HfPdCu (P4/mmm)

The starting structure is a calculated one from the Open Quantum Materials Database.

Our DFT code relaxed the cell in r2SCAN, with our DFT code's soft PAW datasets, plane waves to 500 eV, Gaussian smearing of 0.1 eV. That geometry also served for the hybrid HSE06 (our DFT code). A copy was also relaxed with PBEsol (our DFT code) and the machine-learned potential MACE-MPA-0.

Computing times, on virtual CPUs of a shared AMD EPYC server
Method | k-points | One run
r2SCAN (our DFT code) | 11×11×4 | 50 s on 1 CPU
r2SCAN (VASP) | 11×11×4 | not given
PBEsol (our DFT code) | 11×11×4 | 34 s on 1 CPU
OFR2 (VASP) | 11×11×4 | not given
r2SCAN+SOC (our DFT code) | 11×11×4 | 64 s on 2 CPUs
HSE06 (our DFT code) | 10×10×4 | 38 s on 6 CPUs
MACE-MPA-0 | n/a | under 1 s on 1 CPU
One run is the wall time to compute the 6-atom cell from scratch, at fixed geometry with those k-points, plus any analysis of its bands, orbitals and charges, which differs between methods.

HSE06 tends to make a metal's bands too wide and its moments too large, so a GGA is often nearer to measurement. The density of states is a broadened average over interpolated bands, and can be 20% or more from the value at the Fermi level itself.

data_HfPdCu
_symmetry_space_group_name_H-M 'P4/mmm'
_symmetry_Int_Tables_number 123
_cell_length_a 3.363
_cell_length_b 3.363
_cell_length_c 8.419
_cell_angle_alpha 90
_cell_angle_beta 90
_cell_angle_gamma 90
loop_
_atom_site_label
_atom_site_fract_x
_atom_site_fract_y
_atom_site_fract_z
Cu1 0.5 0.5 0.1617
Pd1 0 0 0.3252
Hf1 0 0 0
Hf2 0.5 0.5 0.5

Property | r2SCAN | HSE06 | PBEsol | MACE-MPA-0
Formation energy (eV/atom) | −0.537 | n/a | −0.533 | −0.532
Volume per atom (Å³) | 15.87 | n/a | 15.58 | 16.33
Bulk modulus (GPa) | n/a | n/a | 169 | 141
Density of states at E_F (states/eV per atom) | 0.41 | 0.32 | 0.48 | n/a
Shear modulus (GPa) | n/a | n/a | 59 | 60
Highest phonon at Γ (cm⁻¹) | n/a | n/a | 186 | 166

It has no band gap in r2SCAN. It has none in HSE06 either.

At 0 K, PBEsol finds no imaginary vibration at the zone centre.